Relaxed structures: Sc4Te4Se

Films of Sc4Te4Se with (110) faces were cut to different thicknesses. Each has the bulk's composition, and bare surfaces. Indices refer to the conventional cell of the ordered crystal (C2/m). The in-plane lattice was held at the bulk's, and all atoms relaxed.

The (110) surface of Sc4Te4Se (C2/m), 3.8 Å film, relaxed in r2SCAN:
9
Lattice="7.0793 -0.0017 0 -2.2702 8.7835 0 0 0 16.0658" pbc="T T F"
Te 2.077 0.05 6.146
Te 2.948 5.315 7.341
Sc 5.107 7.138 7.719
Se 5.919 0.634 8.033
Sc 0.935 2.191 7.951
Sc 1.552 7.863 8.114
Sc 4.46 2.913 8.347
Te -0.46 4.738 8.725
Te 2.681 1.219 9.92

The (110) surface of Sc4Te4Se (C2/m), 3.8 Å film, relaxed in PBEsol:
9
Lattice="6.9534 0 0 -2.2277 8.6246 0 0 0 16.0658" pbc="T T F"
Te 2.068 0.085 6.161
Te 2.879 5.153 7.333
Sc 5.02 7.025 7.718
Sc 0.946 2.204 7.93
Se 5.813 0.624 8.033
Sc 1.5 7.669 8.136
Sc 4.379 2.847 8.348
Te -0.434 4.719 8.733
Te 2.606 1.163 9.905

The (110) surface of Sc4Te4Se (C2/m), 7.5 Å film, relaxed in r2SCAN:
18
Lattice="7.0793 -0.0017 0 -2.2702 8.7835 0 0 0 19.8283" pbc="T T F"
Te 4.283 5.141 6.101
Sc 1.132 1.229 7.02
Te 0.194 7.693 6.952
Sc 4.829 3.105 7.789
Se 5.927 0.647 7.995
Sc 4.849 6.761 8.353
Te 2.351 2.699 8.986
Sc 3.673 0.096 9.437
Te -1.085 4.465 9.892
Te 2.412 6.224 9.937
Sc -0.076 1.81 10.392
Te -1.025 7.99 10.843
Sc 3.557 3.927 11.475
Se 4.749 1.256 11.834
Sc 3.577 7.582 12.039
Sc 2.465 0.677 12.809
Te 1.133 2.996 12.876
Te 4.123 5.546 13.728

The (110) surface of Sc4Te4Se (C2/m), 7.5 Å film, relaxed in PBEsol:
18
Lattice="6.9534 0 0 -2.2277 8.6246 0 0 0 19.8283" pbc="T T F"
Te 4.081 5.093 6.166
Sc 1.176 1.165 7.045
Te 0.218 7.458 7.049
Sc 4.743 3.06 7.795
Se 5.825 0.621 7.977
Sc 4.704 6.668 8.406
Te 2.297 2.676 9.004
Sc 3.637 0.115 9.474
Te -1.004 4.416 9.853
Te 2.31 6.081 9.976
Sc -0.103 1.757 10.354
Te -0.991 7.821 10.824
Sc 3.555 3.828 11.423
Se 4.662 1.251 11.852
Sc 3.516 7.437 12.033
Sc 2.358 0.707 12.783
Te 1.088 3.039 12.78
Te 4.178 5.403 13.662

The (110) surface of Sc4Te4Se (C2/m), 11.3 Å film, relaxed in r2SCAN:
27
Lattice="7.0793 -0.0017 0 -2.2702 8.7835 0 0 0 23.5909" pbc="T T F"
Te 4.198 5.232 6.101
Sc 1.102 1.126 6.969
Te 0.21 7.623 7.057
Sc 4.854 3.116 7.654
Se 5.897 0.623 7.996
Sc 4.792 6.795 8.402
Te 2.338 2.699 8.817
Sc 3.675 0.109 9.507
Te -1.006 4.505 9.706
Te 2.478 6.274 10.108
Sc -0.086 1.854 10.339
Te -1.05 8.129 10.944
Sc 3.662 3.762 11.19
Se 4.758 1.27 11.795
Sc 3.584 7.561 12.401
Te 1.216 3.196 12.647
Sc 2.522 0.687 13.252
Te 4.768 5.049 13.483
Te 1.172 6.82 13.885
Sc 5.841 2.43 14.084
Te -2.172 8.626 14.774
Sc 2.453 4.528 15.189
Se 3.618 1.916 15.595
Sc 2.391 8.207 15.937
Te -0.044 3.702 16.534
Sc 1.334 1.416 16.622
Te 3.047 6.091 17.49

The (110) surface of Sc4Te4Se (C2/m), 11.3 Å film, relaxed in PBEsol:
27
Lattice="6.9534 0 0 -2.2277 8.6246 0 0 0 23.5909" pbc="T T F"
Te 4.088 5.179 6.217
Sc 1.136 1.053 7.031
Te 0.244 7.396 7.165
Sc 4.792 3.08 7.741
Se 5.793 0.604 8.03
Sc 4.691 6.698 8.521
Te 2.275 2.689 8.852
Sc 3.604 0.129 9.562
Te -0.931 4.454 9.768
Te 2.37 6.132 10.147
Sc -0.084 1.792 10.364
Te -1.014 7.934 10.979
Sc 3.625 3.68 11.202
Se 4.673 1.248 11.795
Sc 3.495 7.441 12.389
Te 1.18 3.187 12.612
Sc 2.477 0.704 13.227
Te 4.75 4.989 13.444
Te 1.096 6.666 13.823
Sc 5.742 2.367 14.029
Te -2.11 8.432 14.738
Sc 2.428 4.423 15.07
Se 3.554 1.892 15.561
Sc 2.327 8.04 15.849
Te -0.078 3.725 16.425
Sc 1.257 1.443 16.56
Te 3.031 5.941 17.374

The (110) surface of Sc4Te4Se (C2/m), 15.1 Å film, relaxed in r2SCAN:
36
Lattice="7.0793 -0.0017 0 -2.2702 8.7835 0 0 0 27.3535" pbc="T T F"
Te 4.166 5.248 6.067
Sc 1.107 1.126 6.919
Te 0.203 7.612 7.037
Sc 4.829 3.119 7.604
Se 5.891 0.618 7.926
Sc 4.783 6.792 8.373
Te 2.33 2.703 8.773
Sc 3.678 0.118 9.445
Te -0.989 4.512 9.634
Te 2.49 6.309 10.121
Sc -0.086 1.845 10.235
Te -1.032 8.149 10.94
Sc 3.669 3.782 11.093
Se 4.74 1.28 11.768
Sc 3.608 7.598 12.437
Te 1.203 3.168 12.555
Sc 2.536 0.693 13.331
Te 4.821 5.085 13.375
Sc 5.819 2.483 14.023
Te 1.263 6.874 13.978
Te 0.073 0.009 14.798
Sc 2.476 4.361 14.917
Se 3.614 1.895 15.585
Sc 2.415 8.177 16.261
Te 0.038 3.812 16.414
Sc 1.361 1.332 17.119
Te 3.594 5.649 17.232
Te -0.006 7.448 17.719
Sc 4.676 3.057 17.908
Te 6.025 0.472 18.581
Sc 1.302 5.167 18.98
Se 2.463 2.557 19.427
Sc 3.525 0.056 19.749
Te 5.882 4.347 20.316
Sc 0.168 2.051 20.434
Te 1.918 6.711 21.287

The (110) surface of Sc4Te4Se (C2/m), 15.1 Å film, relaxed in PBEsol:
36
Lattice="6.9534 0 0 -2.2277 8.6246 0 0 0 27.3535" pbc="T T F"
Te 4.063 5.197 6.213
Sc 1.136 1.069 7.012
Te 0.231 7.401 7.174
Sc 4.766 3.085 7.724
Se 5.786 0.602 7.993
Sc 4.678 6.702 8.521
Te 2.265 2.699 8.849
Sc 3.606 0.143 9.536
Te -0.92 4.467 9.733
Te 2.382 6.171 10.196
Sc -0.099 1.789 10.299
Te -1.006 7.958 11.001
Sc 3.631 3.707 11.153
Se 4.656 1.26 11.805
Sc 3.516 7.473 12.465
Te 1.165 3.154 12.554
Sc 2.484 0.7 13.328
Te 4.797 5.028 13.387
Sc 5.723 2.42 14.026
Te 1.182 6.717 13.967
Te -2.139 8.591 14.799
Sc 2.463 4.271 14.889
Se 3.551 1.86 15.549
Sc 2.348 8.037 16.2
Te 0.032 3.786 16.352
Sc 1.352 1.331 17.054
Te 3.598 5.573 17.157
Te -0.054 7.277 17.621
Sc 4.601 2.977 17.818
Te 5.942 0.421 18.504
Sc 1.301 5.043 18.832
Se 2.421 2.518 19.36
Sc 3.441 0.035 19.629
Te 5.748 4.343 20.179
Sc 0.117 2.051 20.341
Te 1.916 6.548 21.14
